Relaxed structures: CdHg4Se2Te3

In CdHg4Se2Te3, a fraction x of the Se atoms was replaced by S. Every composition used one cell of 20 atoms with 4 of these sites, and the atoms and the lattice relaxed.

CdHg4Se2Te3 (Cm), relaxed in r2SCAN (VASP):
{"group": "Cm", "cell": {"a": 7.847, "b": 4.556, "c": 18.701, "beta": 97.87}, "sites": [["Cd", "2a", 0.2022, 0, 0.6048], ["Hg", "2a", 0.1047, 0.5, 0.8134], ["Hg", "2a", 0.2996, 0.5, 0.3967], ["Hg", "2a", 0.3951, 0, 0.1865], ["Hg", "2a", 0.4995, 0.5, 0.9988], ["Se", "2a", 0.0477, 0, 0.1443], ["Se", "2a", 0.1521, 0.5, 0.9575], ["Te", "2a", 0.2522, 0, 0.7576], ["Te", "2a", 0.35, 0.5, 0.5497], ["Te", "2a", 0.447, 0, 0.3407]]}

CdHg4Se2Te3 (Cm), relaxed in PBEsol (VASP):
{"group": "Cm", "cell": {"a": 7.777, "b": 4.515, "c": 18.545, "beta": 97.87}, "sites": [["Cd", "2a", 0.202, 0, 0.6048], ["Hg", "2a", 0.1047, 0.5, 0.8133], ["Hg", "2a", 0.2992, 0.5, 0.3969], ["Hg", "2a", 0.3953, 0, 0.1868], ["Hg", "2a", 0.4998, 0.5, 0.9987], ["Se", "2a", 0.0477, 0, 0.1444], ["Se", "2a", 0.1524, 0.5, 0.9574], ["Te", "2a", 0.2524, 0, 0.7573], ["Te", "2a", 0.3498, 0.5, 0.5497], ["Te", "2a", 0.4467, 0, 0.3408]]}

Cd2Hg8Se3STe6 (Pm), relaxed in PBEsol (VASP):
{"group": "Pm", "cell": {"a": 7.748, "b": 4.495, "c": 18.475, "beta": 97.87}, "sites": [["Cd", "1a", 0.1998, 0, 0.6057], ["Cd", "1b", 0.7041, 0.5, 0.6039], ["Hg", "1a", 0.0004, 0, 0.0035], ["Hg", "1a", 0.3835, 0, 0.1837], ["Hg", "1a", 0.6054, 0, 0.8135], ["Hg", "1a", 0.7969, 0, 0.3927], ["Hg", "1b", 0.1045, 0.5, 0.8161], ["Hg", "1b", 0.3011, 0.5, 0.3982], ["Hg", "1b", 0.5011, 0.5, 0.0005], ["Hg", "1b", 0.9046, 0.5, 0.1838], ["S", "1a", 0.0468, 0, 0.1443], ["Se", "1a", 0.6538, 0, 0.958], ["Se", "1b", 0.1521, 0.5, 0.9604], ["Se", "1b", 0.5493, 0.5, 0.1459], ["Te", "1a", 0.2514, 0, 0.7586], ["Te", "1a", 0.4432, 0, 0.3389], ["Te", "1a", 0.8492, 0, 0.5467], ["Te", "1b", 0.3499, 0.5, 0.5507], ["Te", "1b", 0.7532, 0.5, 0.7568], ["Te", "1b", 0.9495, 0.5, 0.3381]]}

CdHg4SeSTe3 (Pm), relaxed in PBEsol (VASP):
{"group": "Pm", "cell": {"a": 7.719, "b": 4.474, "c": 18.408, "beta": 97.89}, "sites": [["Cd", "1a", 0.2026, 0, 0.6062], ["Cd", "1b", 0.7013, 0.5, 0.6066], ["Hg", "1a", 0.0088, 0, 0.9975], ["Hg", "1a", 0.4051, 0, 0.1836], ["Hg", "1a", 0.6041, 0, 0.8162], ["Hg", "1a", 0.8018, 0, 0.397], ["Hg", "1b", 0.1081, 0.5, 0.8199], ["Hg", "1b", 0.2967, 0.5, 0.3941], ["Hg", "1b", 0.4906, 0.5, 0.0003], ["Hg", "1b", 0.8818, 0.5, 0.1809], ["S", "1b", 0.1536, 0.5, 0.9591], ["S", "1b", 0.5445, 0.5, 0.1422], ["Se", "1a", 0.0499, 0, 0.1431], ["Se", "1a", 0.6534, 0, 0.961], ["Te", "1a", 0.2512, 0, 0.7596], ["Te", "1a", 0.4488, 0, 0.3381], ["Te", "1a", 0.8497, 0, 0.5499], ["Te", "1b", 0.3491, 0.5, 0.5483], ["Te", "1b", 0.7551, 0.5, 0.7598], ["Te", "1b", 0.9438, 0.5, 0.3367]]}

Cd2Hg8SeS3Te6 (Pm), relaxed in PBEsol (VASP):
{"group": "Pm", "cell": {"a": 7.682, "b": 4.455, "c": 18.351, "beta": 97.87}, "sites": [["Cd", "1a", 0.2054, 0, 0.607], ["Cd", "1b", 0.7003, 0.5, 0.6088], ["Hg", "1a", 0.4042, 0, 0.1808], ["Hg", "1a", 0.6068, 0, 0.8227], ["Hg", "1a", 0.8013, 0, 0.3987], ["Hg", "1a", 0.9994, 0, 0.9951], ["Hg", "1b", 0.1074, 0.5, 0.8196], ["Hg", "1b", 0.2971, 0.5, 0.3927], ["Hg", "1b", 0.4975, 0.5, 0.9972], ["Hg", "1b", 0.8821, 0.5, 0.1809], ["S", "1a", 0.6526, 0, 0.9618], ["S", "1b", 0.1542, 0.5, 0.9592], ["S", "1b", 0.5451, 0.5, 0.1393], ["Se", "1a", 0.048, 0, 0.1414], ["Te", "1a", 0.2549, 0, 0.7606], ["Te", "1a", 0.4492, 0, 0.3359], ["Te", "1a", 0.8502, 0, 0.5517], ["Te", "1b", 0.3493, 0.5, 0.5473], ["Te", "1b", 0.7525, 0.5, 0.7624], ["Te", "1b", 0.9424, 0.5, 0.3368]]}

CdHg4S2Te3 (Cm), relaxed in r2SCAN (VASP):
{"group": "Cm", "cell": {"a": 7.719, "b": 4.483, "c": 18.439, "beta": 97.84}, "sites": [["Cd", "2a", 0.2033, 0, 0.608], ["Hg", "2a", 0.1075, 0.5, 0.8228], ["Hg", "2a", 0.2996, 0.5, 0.3943], ["Hg", "2a", 0.3918, 0, 0.1779], ["Hg", "2a", 0.4991, 0.5, 0.9991], ["S", "2a", 0.0464, 0, 0.1406], ["S", "2a", 0.1536, 0.5, 0.9624], ["Te", "2a", 0.2535, 0, 0.7622], ["Te", "2a", 0.3497, 0.5, 0.5486], ["Te", "2a", 0.4456, 0, 0.3341]]}

CdHg4S2Te3 (Cm), relaxed in PBEsol (VASP):
{"group": "Cm", "cell": {"a": 7.646, "b": 4.438, "c": 18.293, "beta": 97.84}, "sites": [["Cd", "2a", 0.2026, 0, 0.6081], ["Hg", "2a", 0.1077, 0.5, 0.8227], ["Hg", "2a", 0.2987, 0.5, 0.3945], ["Hg", "2a", 0.3926, 0, 0.1781], ["Hg", "2a", 0.4997, 0.5, 0.9991], ["S", "2a", 0.0469, 0, 0.1406], ["S", "2a", 0.1542, 0.5, 0.9623], ["Te", "2a", 0.2537, 0, 0.7619], ["Te", "2a", 0.349, 0.5, 0.5485], ["Te", "2a", 0.4448, 0, 0.3341]]}
